Crystal record: Ta2MoSi5C8 (R3m)

This crystal was built from W2MoSi5C8 (R3m; itself made from SiC by substitution) by replacing W by Ta.

Method
We optimised the atoms and lattice with plane-wave r2SCAN in VASP, keeping the symmetry. For comparison we relaxed it with PBEsol (VASP) and the machine-learned potential PET-OMAD-S.

Computing times, on virtual CPUs of a shared Intel Xeon server
Method | k-points | One run
r2SCAN (VASP) | 12×12×12 | 7.5 min on 16 CPUs
PBEsol (VASP) | 12×12×12 | 3.6 min on 16 CPUs
PET-OMAD-S | n/a | under 1 s on 1 CPU
One run is the wall time to compute the 16-atom cell from scratch, at fixed geometry with those k-points, plus any analysis of its bands, orbitals and charges, which differs between methods.

The formation energy's elemental references include diamond-cubic C. The density of states is a broadened average over interpolated bands, and can be 20% or more from the value at the Fermi level itself.

Structure
The crystal is trigonal (R3m). Its primitive cell in POSCAR format:
Ta2MoSi5C8
1.0
1.5737 2.7257 0
-1.5737 2.7257 0
0 -1.8171 21.7114
C Si Mo Ta
8 5 1 2
Direct
0.9663 0.9663 0.8989
0.4707 0.4707 0.4121
0.0991 0.0991 0.2974
0.7179 0.7179 0.1537
0.8424 0.8424 0.5273
0.3464 0.3464 0.0391
0.2614 0.2614 0.7841
0.5476 0.5476 0.6427
0.8719 0.8719 0.6158
0.3765 0.3765 0.1296
0.5 0.5 0.5
0.2912 0.2912 0.8737
0.1282 0.1282 0.3845
0.9992 0.9992 0.9976
0.5808 0.5808 0.7423
0.7514 0.7514 0.2543

Properties
Formation energy (eV/atom): r2SCAN gives −0.024, PBEsol gives 0.068, PET-OMAD-S gives 0.050
Volume per atom (Å³): r2SCAN gives 11.64, PBEsol gives 11.55, PET-OMAD-S gives 11.56
Bulk modulus (GPa): PET-OMAD-S gives 206
Density of states within 0.4 eV of E_F (states/eV per atom): r2SCAN gives 0.31, PBEsol gives 0.34

It has no band gap in r2SCAN, and the states at the Fermi level are mainly Ta d and Mo d.

Stability
At 0 K, PET-OMAD-S finds no imaginary vibration in a supercell of 64 atoms.